Orthorhombic LaYCo2Ge2Si4 from first principles

LaYCo2Ge2Si4 was derived from LaRuGeSi2 (I4mm) by replacing 50% of the La by Y in an ordered pattern, then replacing Ru by Co.

r2SCAN: meta-GGA DFT (our DFT code), gave the structure
PBEsol: plane-wave DFT (our DFT code), relaxed for itself
SevenNet-l3i5: machine-learned potential, relaxed for itself
GAM: plane-wave DFT (VASP), relaxed for itself

Computing times, on virtual CPUs of a shared AMD EPYC server
Method | k-points | One run
r2SCAN (our DFT code) | 7×7×6 | 2.1 min on 1 CPU
PBEsol (our DFT code) | 7×7×6 | 65 s on 1 CPU
GAM (VASP) | 7×7×6 | not given
r2SCAN (our DFT code, second run) | 7×7×6 | 93 s on 1 CPU
HSE06 (our DFT code) | 7×7×6 | 3.1 min on 8 CPUs
SevenNet-l3i5 | n/a | under 1 s on 1 CPU
One run is the wall time to compute the 10-atom cell from scratch, at fixed geometry with those k-points, plus any analysis of its bands, orbitals and charges, which differs between methods.

The properties listed below are for a state with no moment on Co. GAM is a nonseparable gradient functional of the Minnesota family, made for molecules, including those with transition metals. The density of states is a broadened average over interpolated bands, and can be 20% or more from the value at the Fermi level itself.

data_LaYCo2Ge2Si4
_symmetry_space_group_name_H-M 'Amm2'
_symmetry_Int_Tables_number 38
_cell_length_a 5.866
_cell_length_b 5.865
_cell_length_c 9.713
_cell_angle_alpha 90
_cell_angle_beta 90
_cell_angle_gamma 90
loop_
_atom_site_label
_atom_site_fract_x
_atom_site_fract_y
_atom_site_fract_z
Si1 0.2451 0.2447 0.2568
Ge1 0 0 0.4293
Ge2 0.5 0 0.9263
Co1 0.5 0 0.1645
Co2 0 0 0.6673
Y1 0 0 0.9956
La1 0.5 0 0.5038

Property | r2SCAN | PBEsol | SevenNet-l3i5 | GAM
Formation energy (eV/atom) | −0.593 | −0.725 | −0.646 | −0.521
Volume per atom (Å³) | 16.71 | 16.38 | 17.04 | 15.69
Bulk modulus (GPa) | n/a | 123 | 114 | n/a
Density of states at E_F (states/eV per atom) | 0.30 | 0.33 | n/a | 0.35
Shear modulus (GPa) | n/a | 70 | 34 | n/a
Debye temperature from elasticity (K) | n/a | 442 | 312 | n/a
Highest phonon at Γ (cm⁻¹) | 400 | 415 | 424 | n/a

It has no band gap in r2SCAN. It has none in HSE06 either.

At 0 K, r2SCAN finds no imaginary vibration at the zone centre.